Relaxed structures: CoPt2Si6

Shear strain was applied to CoPt2Si6 between [100] and [001]. The strain is the decrease of the right angle between them, in hundredths of a radian. Indices refer to the conventional cell of the ordered crystal (I4/mmm). On the cubic axes of the simpler crystal in which Co and Pt aren't told apart, [001] is of the type <100> and [100] is of the type <110>. Only the atoms relaxed in the strained cells.

CoPt2Si6 (I4/mmm), +2.25% shear strain between [100] and [001], relaxed in PBEsol (GPAW):
{"group": "C2/m", "cell": {"a": 17.895, "b": 3.89, "c": 3.89, "beta": 101.26}, "sites": [["Co", "2d", 0, 0.5, 0.5], ["Pt", "4i", 0.1621, 0, 0.1617], ["Si", "4i", 0.0734, 0, 0.5767], ["Si", "4i", 0.0734, 0.5, 0.0678], ["Si", "4i", 0.25, 0, 0.7448]]}

CoPt2Si6 (I4/mmm), +4.5% shear strain between [100] and [001], relaxed in PBEsol (GPAW):
{"group": "C2/m", "cell": {"a": 17.813, "b": 3.89, "c": 3.891, "beta": 100.03}, "sites": [["Co", "2d", 0, 0.5, 0.5], ["Pt", "4i", 0.162, 0, 0.1603], ["Si", "4i", 0.0734, 0, 0.5792], ["Si", "4i", 0.0734, 0.5, 0.0622], ["Si", "4i", 0.25, 0, 0.739]]}

CoPt2Si6 (I4/mmm), +6.75% shear strain between [100] and [001], relaxed in PBEsol (GPAW):
{"group": "C2/m", "cell": {"a": 17.732, "b": 3.89, "c": 3.892, "beta": 98.78}, "sites": [["Co", "2d", 0, 0.5, 0.5], ["Pt", "4i", 0.162, 0, 0.1594], ["Si", "4i", 0.0733, 0, 0.5822], ["Si", "4i", 0.0734, 0.5, 0.0565], ["Si", "4i", 0.25, 0, 0.7335]]}
